Relaxed structures: CeO2

In CeO2, every Ce atom was replaced by Ti, Zr, Sn or Hf. Each began in the structure of CeO2, and the atoms and the lattice relaxed within its symmetry.

ZrO2 (Fm-3m), unstable to distortion according to a learned potential, relaxed in PBE (GPAW):
{"group": "Fm-3m", "cell": {"a": 5.102}, "sites": [["O", "8c", 0.25, 0.25, 0.25], ["Zr", "4a", 0, 0, 0]]}

HfO2 (Fm-3m), unstable to distortion according to a learned potential, relaxed in PBE (GPAW):
{"group": "Fm-3m", "cell": {"a": 5.096}, "sites": [["Hf", "4a", 0, 0, 0], ["O", "8c", 0.25, 0.25, 0.25]]}

ZrO2 (Fm-3m), held on the lattice of CeO2, relaxed in PBE (GPAW):
{"group": "Fm-3m", "cell": {"a": 5.47}, "sites": [["O", "8c", 0.25, 0.25, 0.25], ["Zr", "4a", 0, 0, 0]]}

ZrO2 (Fm-3m), held on the lattice of CeO2, relaxed in LDA (VASP):
{"group": "Fm-3m", "cell": {"a": 5.363}, "sites": [["O", "8c", 0.25, 0.25, 0.25], ["Zr", "4a", 0, 0, 0]]}
